Crystal record: Sc3Ti3P2As3Sb (Cm)

Sc3Ti3P2As3Sb was built from Sc6P2As3Sb (C2/m) by replacing 50% of the Sc by Y in an ordered pattern, then replacing Y by Ti.

How was it computed?
PBEsol: plane-wave DFT (our DFT code), gave the structure
HSE06: hybrid DFT (our DFT code), relaxed for itself

Computing times, on virtual CPUs of a shared AMD EPYC server
Method | k-points | One run
PBEsol (our DFT code) | 8×4×8 | 2.1 min on 1 CPU
r2SCAN (VASP) | 8×4×8 | not given
HSE12s (our DFT code) | 8×4×8 | 87 s on 12 CPUs
HSE06 (our DFT code) | 8×4×8 | 88 s on 12 CPUs
PBEsol+DMFT (w2dynamics) | 10×6×10 | not given
One run is the wall time to compute the 12-atom cell from scratch, at fixed geometry with those k-points, plus any analysis of its bands, orbitals and charges, which differs between methods. DMFT's k-points and times are for primitive cells, which can have fewer atoms, and one run covers its bands and all the iterations of its loop.

The formation energy's elemental references include orthorhombic P. HSE06 tends to make a metal's bands too wide and its moments too large, so a GGA is often nearer to measurement. The density of states is a broadened average over interpolated bands, and can be 20% or more from the value at the Fermi level itself.

What does the calculation predict?
Method | Formation energy (eV/atom) | Volume per atom (Å³) | Density of states within 0.4 eV of E_F (states/eV per atom)
PBEsol | −1.124 | 18.27 | 0.45
HSE06 | −1.207 | 18.64 | 0.33

It has no band gap in PBEsol, and the states at the Fermi level are mainly Ti d and Sc d. It has none in HSE12s or HSE06 either. Dynamical mean-field theory (PBEsol+DMFT in w2dynamics; U = 3.7 eV and J = 0.57 eV on Ti d; a static U of 2 eV on As p and 2 eV on P p and 2 eV on Sb p) describes the paramagnet at 600 K. Such results depend on U and J, and some true Mott insulators stay metals. The paramagnet is a Fermi liquid. It has a mass enhancement of 1.1 and no large unscreened d moment.

What is known of its stability?
At 0 K, the machine-learned potential PET-MAD-S 1.6 finds no imaginary vibration in a supercell of 24 atoms.

Where are the atoms?
{"space_group": "Cm (No. 8)", "abc_angstrom": [16.162, 3.678, 7.557], "angles": [90, 102.51, 90], "sites": [["P", "2a", 0.3295, 0, 0.6575], ["P", "2a", 0.6715, 0, 0.3376], ["Sc", "2a", 0.1669, 0, 0.5791], ["Ti", "2a", 0.826, 0, 0.4306], ["Sc", "2a", 0.179, 0, 0.0985], ["Ti", "2a", 0.8193, 0, 0.8731], ["Sc", "2a", 0.4938, 0, 0.733], ["Ti", "2a", 0.5179, 0, 0.2835], ["As", "2a", 0.9934, 0, 0.4905], ["As", "2a", 0.3476, 0, 0.1653], ["As", "2a", 0.6631, 0, 0.8364], ["Sb", "2a", 0.9921, 0, 0.0149]]}